Monoclinic Cs2NH5 from first principles

The starting structure is a calculated one from the Alexandria database (agm003470494).

How was it computed?
Structure relaxed by HSE06 in the program VASP. Relaxed separately: r2SCAN (VASP) and the machine-learned potential PET-MAD-S 1.6+D3(BJ).

Computing times, on virtual CPUs of a shared AMD EPYC server
Method | k-points | One run
HSE06 (VASP) | 4×4×2 | 9.7 min on 1 CPU
r2SCAN (VASP) | 6×6×4 | 3.8 min on 1 CPU
TASK (VASP) | 6×6×4 | 3.5 min on 1 CPU
sX-LDA (VASP) | 4×4×2 | 29 min on 1 CPU
PET-MAD-S 1.6+D3(BJ) | n/a | under 1 s on 1 CPU
One run is the wall time to compute the 8-atom cell from scratch, at fixed geometry with those k-points, plus any analysis of its bands, orbitals and charges, which differs between methods. Semilocal runs correct the energies, forces and stresses of HSE06 (VASP) and sX-LDA (VASP) for a coarse k-mesh, and a single run's time leaves them out.

The HSE06 k-mesh is coarse, which can put its gap about 0.05 eV off.

Where are the atoms?
The crystal is monoclinic (Cm). Its primitive cell in extended XYZ format, in Å:
8
Lattice="4.4754 0.0272 -0.0062 2.2061 5.2176 -0.0035 0.0042 0.9831 7.3341" pbc="T T T"
H 2.247 3.198 7.018
H 3.656 3.492 5.691
H 4.469 4.686 2.305
H 4.476 4.095 4.356
H 5.306 3.502 5.689
N 4.481 3.381 5.088
Cs 0.019 0.02 0.017
Cs 2.246 2.477 2.857

What is known of its stability?
At 0 K, PBEsol in the program Quantum ESPRESSO finds no imaginary vibration at the zone centre.

What does the calculation predict?
Property | HSE06 | r2SCAN | PET-MAD-S 1.6+D3(BJ)
Band gap (eV) | 3.92 | 3.29 | n/a
Formation energy (eV/atom) | −0.260 | −0.294 | −0.278
Volume per atom (Å³) | 21.35 | 20.65 | 19.60
Bulk modulus (GPa) | n/a | n/a | 10
Harmonic-mean electron mass (m_e) | n/a | 0.945 | n/a
Harmonic-mean hole mass (m_e) | n/a | 1.28 | n/a

In HSE06 the gap is indirect; the valence edge is mainly H s. Local-orbital BLYP+D3(BJ) in the program SIESTA disagrees on the formation energy, giving −0.464 eV/atom. TASK in the program VASP disagrees on the band gap, giving 5.30 eV.